Relaxed structures: Sr5S4Se

Films of Sr5S4Se with (100) faces were cut to different thicknesses. Each has the bulk's composition, and bare surfaces. Indices refer to the conventional cell of the ordered crystal (C2/m). On the cubic axes of the simpler crystal in which S and Se aren't told apart, (100) is of the type {211}. The in-plane lattice was held at the bulk's, and all atoms relaxed.

Sr5S4Se (C2/m), relaxed in r2SCAN+D3(BJ)-ATM:
{"group": "C2/m", "cell": {"a": 14.215, "b": 4.285, "c": 10.501, "beta": 119.49}, "sites": [["S", "4i", 0.0993, 0.5, 0.9004], ["S", "4i", 0.2006, 0, 0.2981], ["Se", "2c", 0, 0, 0.5], ["Sr", "2a", 0, 0, 0], ["Sr", "4i", 0.1031, 0.5, 0.3966], ["Sr", "4i", 0.2019, 0, 0.8045]]}

The (100) surface of Sr5S4Se (C2/m), 6.1 Å film, relaxed in HSE06:
10
Lattice="10.5388 0 0 0 4.2999 0 0 0 17.959" pbc="T T F"
S 5.279 2.15 6.708
Sr 0.253 2.15 6.849
Sr 6.688 0 7.635
S 1.696 0 7.654
Sr 3.512 2.15 8.979
Se 8.781 2.15 8.979
Sr 0.336 0 10.324
S 5.328 0 10.305
Sr 6.771 2.15 11.11
S 1.745 2.15 11.251

The (100) surface of Sr5S4Se (C2/m), 6.1 Å film, relaxed in PBEsol:
10
Lattice="10.4212 0 0 0 4.2521 0 0 0 17.959" pbc="T T F"
S 5.208 2.126 6.722
Sr 0.244 2.126 6.857
Sr 6.634 0 7.643
S 1.684 0 7.686
Sr 3.473 2.126 8.979
Se 8.683 2.126 8.979
Sr 0.312 0 10.316
S 5.262 0 10.273
Sr 6.702 2.126 11.102
S 1.738 2.126 11.237

The (100) surface of Sr5S4Se (C2/m), 6.1 Å film, relaxed in r2SCAN:
10
Lattice="10.5498 0 0 0 4.3048 0 0 0 17.959" pbc="T T F"
S 5.28 2.152 6.698
Sr 0.254 2.152 6.838
Sr 6.704 0 7.63
S 1.702 0 7.665
Sr 3.516 2.152 8.979
Se 8.79 2.152 8.979
Sr 0.327 0 10.329
S 5.33 0 10.294
Sr 6.778 2.152 11.121
S 1.751 2.152 11.261

The (100) surface of Sr5S4Se (C2/m), 6.1 Å film, relaxed in r2SCAN+D3(BJ)-ATM:
10
Lattice="10.501 0 0 0 4.2851 0 0 0 17.959" pbc="T T F"
S 5.248 2.143 6.69
Sr 0.247 2.143 6.828
Sr 6.676 0 7.63
S 1.694 0 7.67
Sr 3.499 2.143 8.979
Se 8.75 2.143 8.979
Sr 0.323 0 10.329
S 5.304 0 10.289
Sr 6.751 2.143 11.131
S 1.751 2.143 11.269

The (100) surface of Sr5S4Se (C2/m), 12.3 Å film, relaxed in HSE06:
20
Lattice="10.5388 0 0 0 4.2999 0 0 0 24.0983" pbc="T T F"
S 5.276 2.15 6.62
Sr 0.412 2.15 6.752
Sr 6.696 0 7.625
S 1.733 0 7.797
Se 8.843 2.15 8.744
Sr 3.647 2.15 8.904
Sr 0.038 0 10.263
S 5.268 0 10.264
Sr 7.004 2.15 11.425
S 1.765 2.15 11.458
S 8.771 0 12.64
Sr 3.532 0 12.673
S 5.268 2.15 13.835
Sr 10.498 2.15 13.835
Sr 6.889 0 15.195
Se 1.693 0 15.355
S 8.803 2.15 16.301
Sr 3.84 2.15 16.474
Sr 10.124 0 17.346
S 5.26 0 17.478

The (100) surface of Sr5S4Se (C2/m), 12.3 Å film, relaxed in PBEsol:
20
Lattice="10.4212 0 0 0 4.2521 0 0 0 24.0983" pbc="T T F"
S 5.2 2.126 6.681
Sr 0.393 2.126 6.79
Sr 6.629 0 7.678
S 1.714 0 7.843
Se 8.74 2.126 8.787
Sr 3.59 2.126 8.95
Sr 0.037 0 10.283
S 5.206 0 10.281
Sr 6.926 2.126 11.428
S 1.75 2.126 11.465
S 8.669 0 12.633
Sr 3.493 0 12.67
S 5.212 2.126 13.817
Sr 10.381 2.126 13.816
Sr 6.828 0 15.149
Se 1.678 0 15.311
S 8.704 2.126 16.255
Sr 3.789 2.126 16.421
Sr 10.025 0 17.308
S 5.218 0 17.417

The (100) surface of Sr5S4Se (C2/m), 12.3 Å film, relaxed in r2SCAN:
20
Lattice="10.5498 0 0 0 4.3048 0 0 0 24.0983" pbc="T T F"
S 5.271 2.152 6.614
Sr 0.414 2.152 6.738
Sr 6.704 0 7.621
S 1.738 0 7.799
Se 8.85 2.152 8.742
Sr 3.643 2.152 8.906
Sr 0.035 0 10.26
S 5.273 0 10.261
Sr 7.012 2.152 11.422
S 1.767 2.152 11.458
S 8.78 0 12.641
Sr 3.535 0 12.676
S 5.274 2.152 13.838
Sr 10.512 2.152 13.838
Sr 6.904 0 15.192
Se 1.697 0 15.356
S 8.808 2.152 16.3
Sr 3.843 2.152 16.477
Sr 10.133 0 17.36
S 5.276 0 17.485

The (100) surface of Sr5S4Se (C2/m), 12.3 Å film, relaxed in r2SCAN+D3(BJ)-ATM:
20
Lattice="10.501 0 0 0 4.2851 0 0 0 24.0983" pbc="T T F"
S 5.231 2.143 6.621
Sr 0.411 2.143 6.744
Sr 6.671 0 7.631
S 1.732 0 7.816
Se 8.805 2.143 8.752
Sr 3.622 2.143 8.924
Sr 0.032 0 10.266
S 5.249 0 10.268
Sr 6.981 2.143 11.422
S 1.759 2.143 11.459
S 8.739 0 12.639
Sr 3.517 0 12.676
S 5.249 2.143 13.831
Sr 10.466 2.143 13.832
Sr 6.877 0 15.175
Se 1.693 0 15.346
S 8.767 2.143 16.282
Sr 3.827 2.143 16.467
Sr 10.087 0 17.354
S 5.267 0 17.477

The (100) surface of Sr5S4Se (C2/m), 18.4 Å film, relaxed in HSE06:
30
Lattice="10.5388 0 0 0 4.2999 0 0 0 30.2376" pbc="T T F"
S 5.287 2.15 6.585
Sr 0.392 2.15 6.725
Sr 6.704 0 7.591
S 1.726 0 7.753
Se 8.837 2.15 8.729
Sr 3.641 2.15 8.856
Sr 0.047 0 10.241
S 5.278 0 10.223
S 1.764 2.15 11.404
Sr 6.996 2.15 11.396
Sr 3.539 0 12.609
S 8.754 0 12.613
Sr 10.48 2.15 13.85
S 5.289 2.15 13.886
Se 1.755 0 15.119
Sr 7.024 0 15.119
Sr 3.568 2.15 16.388
S 8.759 2.15 16.351
S 5.293 0 17.624
Sr 10.509 0 17.628
S 1.745 2.15 18.833
Sr 7.052 2.15 18.842
Sr 3.462 0 19.997
S 8.77 0 20.014
Sr 10.407 2.15 21.382
Se 5.211 2.15 21.508
S 1.783 0 22.485
Sr 7.344 0 22.647
Sr 3.117 2.15 23.513
S 8.76 2.15 23.653

The (100) surface of Sr5S4Se (C2/m), 18.4 Å film, relaxed in PBEsol:
30
Lattice="10.4212 0 0 0 4.2521 0 0 0 30.2376" pbc="T T F"
S 5.212 2.126 6.677
Sr 0.371 2.126 6.799
Sr 6.638 0 7.675
S 1.705 0 7.835
Se 8.734 2.126 8.808
Sr 3.585 2.126 8.935
Sr 0.044 0 10.296
S 5.218 0 10.271
S 1.747 2.126 11.449
Sr 6.918 2.126 11.433
Sr 3.501 0 12.638
S 8.653 0 12.642
S 5.229 2.126 13.899
Sr 10.362 2.126 13.864
Se 1.735 0 15.119
Sr 6.946 0 15.119
S 8.662 2.126 16.339
Sr 3.529 2.126 16.373
S 5.238 0 17.596
Sr 10.39 0 17.6
S 1.723 2.126 18.789
Sr 6.973 2.126 18.804
Sr 3.425 0 19.942
S 8.673 0 19.966
Sr 10.306 2.126 21.302
Se 5.157 2.126 21.429
S 1.765 0 22.402
Sr 7.253 0 22.562
Sr 3.098 2.126 23.439
S 8.679 2.126 23.56

The (100) surface of Sr5S4Se (C2/m), 18.4 Å film, relaxed in r2SCAN:
30
Lattice="10.5498 0 0 0 4.3048 0 0 0 30.2376" pbc="T T F"
S 5.283 2.152 6.574
Sr 0.396 2.152 6.707
Sr 6.714 0 7.584
S 1.733 0 7.752
Se 8.846 2.152 8.724
Sr 3.639 2.152 8.855
Sr 0.045 0 10.235
S 5.285 0 10.216
S 1.767 2.152 11.402
Sr 7.006 2.152 11.389
Sr 3.543 0 12.607
S 8.764 0 12.612
Sr 10.493 2.152 13.85
S 5.295 2.152 13.884
Se 1.756 0 15.119
Sr 7.031 0 15.119
Sr 3.57 2.152 16.388
S 8.768 2.152 16.354
S 5.298 0 17.626
Sr 10.519 0 17.63
S 1.746 2.152 18.836
Sr 7.056 2.152 18.848
Sr 3.468 0 20.003
S 8.777 0 20.022
Sr 10.423 2.152 21.382
Se 5.216 2.152 21.514
S 1.779 0 22.486
Sr 7.348 0 22.654
Sr 3.117 2.152 23.531
S 8.779 2.152 23.664

The (100) surface of Sr5S4Se (C2/m), 18.4 Å film, relaxed in r2SCAN+D3(BJ)-ATM:
30
Lattice="10.501 0 0 0 4.2851 0 0 0 30.2376" pbc="T T F"
S 5.243 2.143 6.595
Sr 0.389 2.143 6.728
Sr 6.68 0 7.607
S 1.723 0 7.783
Se 8.799 2.143 8.75
Sr 3.616 2.143 8.885
S 5.26 0 10.235
Sr 0.041 0 10.255
S 1.758 2.143 11.418
Sr 6.974 2.143 11.404
Sr 3.526 0 12.619
S 8.722 0 12.623
S 5.269 2.143 13.889
Sr 10.443 2.143 13.855
Se 1.748 0 15.119
Sr 6.999 0 15.119
S 8.728 2.143 16.349
Sr 3.554 2.143 16.383
S 5.276 0 17.615
Sr 10.471 0 17.619
S 1.739 2.143 18.82
Sr 7.024 2.143 18.834
Sr 3.456 0 19.983
S 8.738 0 20.002
Sr 10.381 2.143 21.352
Se 5.198 2.143 21.488
S 1.773 0 22.455
Sr 7.318 0 22.631
Sr 3.107 2.143 23.51
S 8.754 2.143 23.643
